Relaxed structures: Mg3PtAu2

In Mg3PtAu2, every Au atom was replaced by Cu, Zn or Pd. Each began in the structure of Mg3PtAu2, and the atoms and the lattice relaxed within its symmetry.

Mg3PtAu2 (P4/mmm), relaxed in r2SCAN (our DFT code):
{"group": "P4/mmm", "cell": {"a": 3.183, "c": 9.956}, "sites": [["Au", "2h", 0.5, 0.5, 0.1725], ["Mg", "1a", 0, 0, 0], ["Mg", "2g", 0, 0, 0.3444], ["Pt", "1d", 0.5, 0.5, 0.5]]}

Mg3PtAu2 (P4/mmm), relaxed in PBEsol (our DFT code):
{"group": "P4/mmm", "cell": {"a": 3.17, "c": 9.928}, "sites": [["Au", "2h", 0.5, 0.5, 0.1725], ["Mg", "1a", 0, 0, 0], ["Mg", "2g", 0, 0, 0.3438], ["Pt", "1d", 0.5, 0.5, 0.5]]}

Mg3PtAu2 (P4/mmm), relaxed in MS-PBEl (VASP):
{"group": "P4/mmm", "cell": {"a": 3.178, "c": 9.982}, "sites": [["Au", "2h", 0.5, 0.5, 0.1726], ["Mg", "1a", 0, 0, 0], ["Mg", "2g", 0, 0, 0.3435], ["Pt", "1d", 0.5, 0.5, 0.5]]}

Mg3PtAu2 (P4/mmm), relaxed in r2SCAN+SOC (our DFT code):
{"group": "P4/mmm", "cell": {"a": 3.169, "c": 9.973}, "sites": [["Au", "2h", 0.5, 0.5, 0.1726], ["Mg", "1a", 0, 0, 0], ["Mg", "2g", 0, 0, 0.3438], ["Pt", "1d", 0.5, 0.5, 0.5]]}

Mg3PtAu2 (P4/mmm), relaxed in HISS (our DFT code):
{"group": "P4/mmm", "cell": {"a": 3.199, "c": 9.916}, "sites": [["Au", "2h", 0.5, 0.5, 0.1748], ["Mg", "1a", 0, 0, 0], ["Mg", "2g", 0, 0, 0.3463], ["Pt", "1d", 0.5, 0.5, 0.5]]}

Mg3PtAu2 (P4/mmm), relaxed in HSE06 (our DFT code):
{"group": "P4/mmm", "cell": {"a": 3.201, "c": 9.922}, "sites": [["Au", "2h", 0.5, 0.5, 0.1743], ["Mg", "1a", 0, 0, 0], ["Mg", "2g", 0, 0, 0.3459], ["Pt", "1d", 0.5, 0.5, 0.5]]}

Mg3PtCu2 (P4/mmm), relaxed in PBEsol (our DFT code):
{"group": "P4/mmm", "cell": {"a": 3.106, "c": 9.427}, "sites": [["Cu", "2h", 0.5, 0.5, 0.1648], ["Mg", "1a", 0, 0, 0], ["Mg", "2g", 0, 0, 0.3322], ["Pt", "1d", 0.5, 0.5, 0.5]]}

Mg3PtCu2 (P4/mmm), relaxed in r2SCAN+SOC (our DFT code):
{"group": "P4/mmm", "cell": {"a": 3.112, "c": 9.457}, "sites": [["Cu", "2h", 0.5, 0.5, 0.165], ["Mg", "1a", 0, 0, 0], ["Mg", "2g", 0, 0, 0.3328], ["Pt", "1d", 0.5, 0.5, 0.5]]}

Mg3PtCu2 (P4/mmm), relaxed in HISS (our DFT code):
{"group": "P4/mmm", "cell": {"a": 3.16, "c": 9.415}, "sites": [["Cu", "2h", 0.5, 0.5, 0.169], ["Mg", "1a", 0, 0, 0], ["Mg", "2g", 0, 0, 0.3365], ["Pt", "1d", 0.5, 0.5, 0.5]]}

Mg3PtCu2 (P4/mmm), relaxed in HSE06 (our DFT code):
{"group": "P4/mmm", "cell": {"a": 3.168, "c": 9.382}, "sites": [["Cu", "2h", 0.5, 0.5, 0.1681], ["Mg", "1a", 0, 0, 0], ["Mg", "2g", 0, 0, 0.3359], ["Pt", "1d", 0.5, 0.5, 0.5]]}

Mg3PtZn2 (P4/mmm), relaxed in PBEsol (our DFT code):
{"group": "P4/mmm", "cell": {"a": 3.29, "c": 9.183}, "sites": [["Mg", "1a", 0, 0, 0], ["Mg", "2g", 0, 0, 0.345], ["Pt", "1d", 0.5, 0.5, 0.5], ["Zn", "2h", 0.5, 0.5, 0.1797]]}

Mg3PtZn2 (P4/mmm), relaxed in r2SCAN+SOC (our DFT code):
{"group": "P4/mmm", "cell": {"a": 3.285, "c": 9.259}, "sites": [["Mg", "1a", 0, 0, 0], ["Mg", "2g", 0, 0, 0.3456], ["Pt", "1d", 0.5, 0.5, 0.5], ["Zn", "2h", 0.5, 0.5, 0.1803]]}

Mg3PtZn2 (P4/mmm), relaxed in HSE06 (our DFT code) (doubtful: the k-mesh, or the interpolation on it, may be too coarse):
{"group": "P4/mmm", "cell": {"a": 3.23, "c": 9.807}, "sites": [["Mg", "1a", 0, 0, 0], ["Mg", "2g", 0, 0, 0.3484], ["Pt", "1d", 0.5, 0.5, 0.5], ["Zn", "2h", 0.5, 0.5, 0.1754]]}

Mg3PtPd2 (P4/mmm), relaxed in r2SCAN (our DFT code):
{"group": "P4/mmm", "cell": {"a": 3.033, "c": 10.166}, "sites": [["Mg", "1a", 0, 0, 0], ["Mg", "2g", 0, 0, 0.3349], ["Pd", "2h", 0.5, 0.5, 0.166], ["Pt", "1d", 0.5, 0.5, 0.5]]}

Mg3PtPd2 (P4/mmm), relaxed in PBEsol (our DFT code):
{"group": "P4/mmm", "cell": {"a": 3.009, "c": 10.224}, "sites": [["Mg", "1a", 0, 0, 0], ["Mg", "2g", 0, 0, 0.3342], ["Pd", "2h", 0.5, 0.5, 0.166], ["Pt", "1d", 0.5, 0.5, 0.5]]}

Mg3PtPd2 (P4/mmm), relaxed in MS-PBEl (VASP):
{"group": "P4/mmm", "cell": {"a": 3.029, "c": 10.255}, "sites": [["Mg", "1a", 0, 0, 0], ["Mg", "2g", 0, 0, 0.335], ["Pd", "2h", 0.5, 0.5, 0.1664], ["Pt", "1d", 0.5, 0.5, 0.5]]}

Mg3PtPd2 (P4/mmm), relaxed in r2SCAN+SOC (our DFT code):
{"group": "P4/mmm", "cell": {"a": 3.029, "c": 10.173}, "sites": [["Mg", "1a", 0, 0, 0], ["Mg", "2g", 0, 0, 0.335], ["Pd", "2h", 0.5, 0.5, 0.1661], ["Pt", "1d", 0.5, 0.5, 0.5]]}

Mg3PtPd2 (P4/mmm), relaxed in HISS (our DFT code):
{"group": "P4/mmm", "cell": {"a": 3.038, "c": 10.158}, "sites": [["Mg", "1a", 0, 0, 0], ["Mg", "2g", 0, 0, 0.3354], ["Pd", "2h", 0.5, 0.5, 0.1663], ["Pt", "1d", 0.5, 0.5, 0.5]]}

Mg3PtPd2 (P4/mmm), relaxed in HSE06 (our DFT code):
{"group": "P4/mmm", "cell": {"a": 3.039, "c": 10.179}, "sites": [["Mg", "1a", 0, 0, 0], ["Mg", "2g", 0, 0, 0.3351], ["Pd", "2h", 0.5, 0.5, 0.1662], ["Pt", "1d", 0.5, 0.5, 0.5]]}

Mg3PtZn2 (P4/mmm), held on the lattice of Mg3PtAu2, relaxed in r2SCAN (our DFT code):
{"group": "P4/mmm", "cell": {"a": 3.183, "c": 9.955}, "sites": [["Mg", "1a", 0, 0, 0], ["Mg", "2g", 0, 0, 0.3467], ["Pt", "1d", 0.5, 0.5, 0.5], ["Zn", "2h", 0.5, 0.5, 0.1743]]}

Mg3PtZn2 (P4/mmm), held on the lattice of Mg3PtAu2, relaxed in PBEsol (our DFT code):
{"group": "P4/mmm", "cell": {"a": 3.17, "c": 9.928}, "sites": [["Mg", "1a", 0, 0, 0], ["Mg", "2g", 0, 0, 0.3462], ["Pt", "1d", 0.5, 0.5, 0.5], ["Zn", "2h", 0.5, 0.5, 0.1743]]}

Mg3PtZn2 (P4/mmm), held on the lattice of Mg3PtAu2, relaxed in r2SCAN+SOC (our DFT code):
{"group": "P4/mmm", "cell": {"a": 3.169, "c": 9.973}, "sites": [["Mg", "1a", 0, 0, 0], ["Mg", "2g", 0, 0, 0.3464], ["Pt", "1d", 0.5, 0.5, 0.5], ["Zn", "2h", 0.5, 0.5, 0.174]]}

Mg3PtZn2 (P4/mmm), held on the lattice of Mg3PtAu2, relaxed in HISS (our DFT code):
{"group": "P4/mmm", "cell": {"a": 3.199, "c": 9.916}, "sites": [["Mg", "1a", 0, 0, 0], ["Mg", "2g", 0, 0, 0.348], ["Pt", "1d", 0.5, 0.5, 0.5], ["Zn", "2h", 0.5, 0.5, 0.174]]}

Mg3PtZn2 (P4/mmm), held on the lattice of Mg3PtAu2, relaxed in HSE06 (our DFT code):
{"group": "P4/mmm", "cell": {"a": 3.202, "c": 9.919}, "sites": [["Mg", "1a", 0, 0, 0], ["Mg", "2g", 0, 0, 0.348], ["Pt", "1d", 0.5, 0.5, 0.5], ["Zn", "2h", 0.5, 0.5, 0.1739]]}
